Relaxed structures: FeGa

In FeGa, one Ga atom in 13 (site 1 of 3) was replaced by Mg or Bi. All runs used one cell of 26 atoms, in which the atoms and the lattice relaxed.

Mg substituting for Ga (site 1 of 3) in FeGa (R-3m), 1 in 13, spin-polarized, relaxed in r2SCAN:
{"group": "R-3m", "cell": {"a": 12.541, "c": 7.702}, "sites": [["Fe", "3a", 0, 0, 0], ["Fe", "18h", 0.0744, 0.1488, 0.2484], ["Fe", "18h", 0.101, 0.5505, 0.2469], ["Ga", "18f", 0, 0.3857, 0], ["Ga", "18h", 0.1012, 0.5506, 0.59], ["Mg", "3b", 0, 0, 0.5]]}

Mg substituting for Ga (site 1 of 3) in FeGa (R-3m), 1 in 13, spin-polarized, relaxed in PBEsol:
{"group": "R-3m", "cell": {"a": 12.285, "c": 7.592}, "sites": [["Fe", "3a", 0, 0, 0], ["Fe", "18h", 0.0733, 0.1467, 0.2459], ["Fe", "18h", 0.0981, 0.5491, 0.2499], ["Ga", "18f", 0, 0.3891, 0], ["Ga", "18h", 0.1017, 0.5509, 0.5895], ["Mg", "3b", 0, 0, 0.5]]}

Bi substituting for Ga (site 1 of 3) in FeGa (R-3m), 1 in 13, spin-polarized, relaxed in r2SCAN:
{"group": "R-3m", "cell": {"a": 12.566, "c": 7.797}, "sites": [["Bi", "3b", 0, 0, 0.5], ["Fe", "3a", 0, 0, 0], ["Fe", "18h", 0.0767, 0.1534, 0.2378], ["Fe", "18h", 0.0944, 0.5472, 0.2551], ["Ga", "18f", 0, 0.3888, 0], ["Ga", "18h", 0.1015, 0.5508, 0.5895]]}

Bi substituting for Ga (site 1 of 3) in FeGa (R-3m), 1 in 13, spin-polarized, relaxed in PBEsol:
{"group": "R-3m", "cell": {"a": 12.365, "c": 7.656}, "sites": [["Bi", "3b", 0, 0, 0.5], ["Fe", "3a", 0, 0, 0], ["Fe", "18h", 0.0772, 0.1543, 0.2376], ["Fe", "18h", 0.0911, 0.5455, 0.2514], ["Ga", "18f", 0, 0.3876, 0], ["Ga", "18h", 0.1025, 0.5512, 0.5868]]}
